Relaxed structures: ZrPtSe3Te

Hydrostatic pressure was applied to ZrPtSe3Te. The atoms and the lattice relaxed at each pressure.

ZrPtSe3Te (Cm), relaxed in r2SCAN+D3(BJ) (VASP):
{"group": "Cm", "cell": {"a": 14.27, "b": 3.754, "c": 6.281, "beta": 115.43}, "sites": [["Pt", "2a", 0.0047, 0, 0.0324], ["Se", "2a", 0.1262, 0.5, 0.281], ["Se", "2a", 0.3587, 0.5, 0.1915], ["Se", "2a", 0.4018, 0, 0.7632], ["Te", "2a", 0.123, 0, 0.7967], ["Zr", "2a", 0.4857, 0, 0.4353]]}

ZrPtSe3Te (Cm), relaxed in rev-vdW-DF2 (Quantum ESPRESSO):
{"group": "Cm", "cell": {"a": 14.245, "b": 3.74, "c": 6.267, "beta": 115.22}, "sites": [["Pt", "2a", 0.0046, 0, 0.0368], ["Se", "2a", 0.1294, 0.5, 0.2858], ["Se", "2a", 0.3558, 0.5, 0.1903], ["Se", "2a", 0.4006, 0, 0.761], ["Te", "2a", 0.1244, 0, 0.7953], ["Zr", "2a", 0.4853, 0, 0.4308]]}

ZrPtSe3Te (Cm), at 0.5 GPa, relaxed in r2SCAN+D3(BJ) (VASP):
{"group": "Cm", "cell": {"a": 14.113, "b": 3.743, "c": 6.267, "beta": 115.59}, "sites": [["Pt", "2a", 0.0047, 0, 0.0328], ["Se", "2a", 0.1281, 0.5, 0.283], ["Se", "2a", 0.3569, 0.5, 0.19], ["Se", "2a", 0.4002, 0, 0.7618], ["Te", "2a", 0.1244, 0, 0.7974], ["Zr", "2a", 0.4856, 0, 0.435]]}

ZrPtSe3Te (Cm), at 0.5 GPa, relaxed in rev-vdW-DF2 (Quantum ESPRESSO):
{"group": "Cm", "cell": {"a": 14.081, "b": 3.729, "c": 6.255, "beta": 115.4}, "sites": [["Pt", "2a", 0.0047, 0, 0.0371], ["Se", "2a", 0.1315, 0.5, 0.288], ["Se", "2a", 0.354, 0.5, 0.1888], ["Se", "2a", 0.3989, 0, 0.7594], ["Te", "2a", 0.1258, 0, 0.796], ["Zr", "2a", 0.4852, 0, 0.4306]]}

ZrPtSe3Te (Cm), at 1 GPa, relaxed in r2SCAN+D3(BJ) (VASP):
{"group": "Cm", "cell": {"a": 13.989, "b": 3.733, "c": 6.254, "beta": 115.76}, "sites": [["Pt", "2a", 0.0047, 0, 0.0331], ["Se", "2a", 0.1298, 0.5, 0.285], ["Se", "2a", 0.3555, 0.5, 0.1886], ["Se", "2a", 0.3989, 0, 0.7603], ["Te", "2a", 0.1256, 0, 0.7982], ["Zr", "2a", 0.4855, 0, 0.4348]]}

ZrPtSe3Te (Cm), at 1 GPa, relaxed in rev-vdW-DF2 (Quantum ESPRESSO):
{"group": "Cm", "cell": {"a": 13.953, "b": 3.72, "c": 6.244, "beta": 115.6}, "sites": [["Pt", "2a", 0.0047, 0, 0.0374], ["Se", "2a", 0.1333, 0.5, 0.2903], ["Se", "2a", 0.3524, 0.5, 0.1871], ["Se", "2a", 0.3975, 0, 0.7578], ["Te", "2a", 0.127, 0, 0.7969], ["Zr", "2a", 0.4851, 0, 0.4305]]}

ZrPtSe3Te (Cm), at 1.5 GPa, relaxed in r2SCAN+D3(BJ) (VASP):
{"group": "Cm", "cell": {"a": 13.884, "b": 3.724, "c": 6.242, "beta": 115.91}, "sites": [["Pt", "2a", 0.0048, 0, 0.0334], ["Se", "2a", 0.1313, 0.5, 0.2868], ["Se", "2a", 0.3543, 0.5, 0.1873], ["Se", "2a", 0.3977, 0, 0.7589], ["Te", "2a", 0.1265, 0, 0.7989], ["Zr", "2a", 0.4855, 0, 0.4346]]}

ZrPtSe3Te (Cm), at 1.5 GPa, relaxed in rev-vdW-DF2 (Quantum ESPRESSO):
{"group": "Cm", "cell": {"a": 13.838, "b": 3.711, "c": 6.233, "beta": 115.8}, "sites": [["Pt", "2a", 0.0048, 0, 0.0378], ["Se", "2a", 0.135, 0.5, 0.2926], ["Se", "2a", 0.351, 0.5, 0.1855], ["Se", "2a", 0.3963, 0, 0.7563], ["Te", "2a", 0.1279, 0, 0.7975], ["Zr", "2a", 0.485, 0, 0.4302]]}
